Relaxed structures: SiC

Hydrostatic pressure was applied to SiC. The atoms and the lattice relaxed at each pressure.

SiC (P63mc), at 8 GPa, relaxed in PBEsol (VASP):
{"group": "P6_3mc", "cell": {"a": 3.045, "c": 9.967}, "sites": [["C", "2a", 0, 0, 0.0004], ["C", "2b", "1/3", "2/3", 0.2498], ["Si", "2a", 0, 0, 0.1879], ["Si", "2b", "1/3", "2/3", 0.4378]]}

SiC (P63mc), at 12 GPa, relaxed in PBEsol (VASP):
{"group": "P6_3mc", "cell": {"a": 3.03, "c": 9.916}, "sites": [["C", "2a", 0, 0, 0.0004], ["C", "2b", "1/3", "2/3", 0.2498], ["Si", "2a", 0, 0, 0.1879], ["Si", "2b", "1/3", "2/3", 0.4378]]}
